Relaxed structures: Cd2TeSe

One point defect at a time was put into Cd2TeSe: Cd vacancy; Se vacancy; Te vacancy. The perfect cell has 32 atoms. Its lattice was held, and the atoms relaxed.

Cd2TeSe (P-4m2), relaxed in PBE+D3 (CP2K):
{"group": "P-4m2", "cell": {"a": 4.496, "c": 6.302}, "sites": [["Cd", "2g", 0, 0.5, 0.2329], ["Se", "1a", 0, 0, 0], ["Te", "1c", 0.5, 0.5, 0.5]]}

A neutral Cd vacancy in Cd2TeSe (P-4m2), 32-atom cell, relaxed in r2SCAN (our DFT code):
{"group": "Fmm2", "cell": {"a": 17.983, "b": 17.983, "c": 12.647}, "sites": [["Cd", "4a", 0, 0, 0.0059], ["Cd", "8b", 0.25, 0.25, 0.0098], ["Cd", "8c", 0, 0.2429, 0.5042], ["Cd", "8d", 0.2491, 0, 0.5134], ["Cd", "16e", 0.1194, 0.125, 0.2453], ["Cd", "16e", 0.1257, 0.1206, 0.7358], ["Se", "8d", 0.1225, 0, 0.6173], ["Se", "8d", 0.1235, 0, 0.1256], ["Se", "16e", 0.1238, 0.25, 0.1258], ["Te", "8c", 0, 0.109, 0.387], ["Te", "8c", 0, 0.1276, 0.8729], ["Te", "16e", 0.2495, 0.1245, 0.3744]]}

A neutral Cd vacancy in Cd2TeSe (P-4m2), 32-atom cell, relaxed in PBE (our DFT code):
{"group": "Fmm2", "cell": {"a": 18.158, "b": 18.158, "c": 12.772}, "sites": [["Cd", "4a", 0, 0, 0.0056], ["Cd", "8b", 0.25, 0.25, 0.0093], ["Cd", "8c", 0, 0.2429, 0.5034], ["Cd", "8d", 0.2495, 0, 0.5134], ["Cd", "16e", 0.1194, 0.1253, 0.2453], ["Cd", "16e", 0.126, 0.1207, 0.7366], ["Se", "8d", 0.1233, 0, 0.1258], ["Se", "8d", 0.1234, 0, 0.6181], ["Se", "16e", 0.1238, 0.2497, 0.6255], ["Te", "8c", 0, 0.1091, 0.3863], ["Te", "8c", 0, 0.1274, 0.8727], ["Te", "16e", 0.2492, 0.1245, 0.3746]]}

A neutral Cd vacancy in Cd2TeSe (P-4m2), 32-atom cell, relaxed in PBE+D3 (CP2K):
{"group": "Fmm2", "cell": {"a": 17.984, "b": 17.984, "c": 12.604}, "sites": [["Cd", "4a", 0, 0, 0.0054], ["Cd", "8b", 0.25, 0.25, 0.0091], ["Cd", "8c", 0, 0.2422, 0.5033], ["Cd", "8d", 0.2481, 0, 0.5138], ["Cd", "16e", 0.1182, 0.1251, 0.247], ["Cd", "16e", 0.1254, 0.1197, 0.7353], ["Se", "8d", 0.118, 0, 0.6127], ["Se", "8d", 0.1239, 0, 0.126], ["Se", "16e", 0.1237, 0.2499, 0.1261], ["Te", "8c", 0, 0.1059, 0.3912], ["Te", "8c", 0, 0.128, 0.873], ["Te", "16e", 0.2497, 0.1242, 0.3737]]}

A neutral Se vacancy in Cd2TeSe (P-4m2), 32-atom cell, relaxed in r2SCAN (our DFT code):
{"group": "C2", "cell": {"a": 17.934, "b": 12.716, "c": 12.647, "beta": 134.84}, "sites": [["Cd", "4c", 0.0818, 0.1309, 0.0076], ["Cd", "4c", 0.1118, 0.1235, 0.4943], ["Cd", "4c", 0.1252, 0.6167, 0.5187], ["Cd", "4c", 0.1274, 0.8705, 0.2469], ["Cd", "4c", 0.1278, 0.8661, 0.7502], ["Cd", "4c", 0.1302, 0.6333, 0.0082], ["Cd", "4c", 0.1339, 0.3686, 0.7552], ["Cd", "4c", 0.1594, 0.4079, 0.302], ["Se", "2a", 0, 0.7482, 0], ["Se", "2b", 0, 0.2554, 0.5], ["Se", "2b", 0, 0.7479, 0.5], ["Se", "4c", 0.2415, 0.0071, 0.7472], ["Se", "4c", 0.2453, 0.9943, 0.2416], ["Te", "4c", 0.0039, 0.5012, 0.7529], ["Te", "4c", 0.0048, 0.9951, 0.7582], ["Te", "4c", 0.232, 0.2349, 0.0007], ["Te", "4c", 0.2488, 0.24, 0.4957]]}

A neutral Se vacancy in Cd2TeSe (P-4m2), 32-atom cell, relaxed in PBE+D3 (CP2K):
{"group": "C2", "cell": {"a": 17.905, "b": 12.717, "c": 12.604, "beta": 134.75}, "sites": [["Cd", "4c", 0.0823, 0.1409, 0.0074], ["Cd", "4c", 0.1118, 0.1218, 0.4936], ["Cd", "4c", 0.1243, 0.6149, 0.5167], ["Cd", "4c", 0.1262, 0.8672, 0.7505], ["Cd", "4c", 0.1287, 0.6323, 0.0073], ["Cd", "4c", 0.1291, 0.8717, 0.2495], ["Cd", "4c", 0.1354, 0.3686, 0.7562], ["Cd", "4c", 0.1536, 0.3995, 0.2895], ["Se", "2a", 0, 0.7497, 0], ["Se", "2b", 0, 0.2552, 0.5], ["Se", "2b", 0, 0.7482, 0.5], ["Se", "4c", 0.2419, 0.0057, 0.7482], ["Se", "4c", 0.2435, 0.9973, 0.238], ["Te", "4c", 0.0042, 0.4986, 0.7542], ["Te", "4c", 0.0062, 0.9976, 0.7634], ["Te", "4c", 0.2335, 0.2347, 0.0018], ["Te", "4c", 0.2494, 0.2386, 0.4964]]}

A neutral Te vacancy in Cd2TeSe (P-4m2), 32-atom cell, relaxed in r2SCAN (our DFT code):
{"group": "Fmm2", "cell": {"a": 17.983, "b": 17.983, "c": 12.647}, "sites": [["Cd", "8c", 0, 0.078, 0.8764], ["Cd", "8c", 0, 0.1331, 0.3746], ["Cd", "8d", 0.1287, 0, 0.1219], ["Cd", "8d", 0.1436, 0, 0.5918], ["Cd", "16e", 0.1191, 0.2475, 0.1219], ["Cd", "16e", 0.245, 0.1295, 0.8888], ["Se", "16e", 0.1218, 0.1238, 0.0042], ["Se", "16e", 0.1241, 0.1278, 0.4973], ["Te", "4a", 0, 0, 0.253], ["Te", "8b", 0.25, 0.25, 0.2478], ["Te", "8c", 0, 0.2293, 0.7627], ["Te", "8d", 0.2446, 0, 0.7578]]}

A neutral Te vacancy in Cd2TeSe (P-4m2), 32-atom cell, relaxed in PBE+D3 (CP2K):
{"group": "Fmm2", "cell": {"a": 17.984, "b": 17.984, "c": 12.604}, "sites": [["Cd", "8c", 0, 0.0785, 0.8655], ["Cd", "8c", 0, 0.132, 0.3756], ["Cd", "8d", 0.1294, 0, 0.1216], ["Cd", "8d", 0.1379, 0, 0.6005], ["Cd", "16e", 0.1187, 0.2461, 0.1215], ["Cd", "16e", 0.2455, 0.1298, 0.89], ["Se", "16e", 0.1198, 0.123, 0.0013], ["Se", "16e", 0.1236, 0.1276, 0.4996], ["Te", "4a", 0, 0, 0.252], ["Te", "8b", 0.25, 0.25, 0.2472], ["Te", "8c", 0, 0.2302, 0.7632], ["Te", "8d", 0.2452, 0, 0.7595]]}
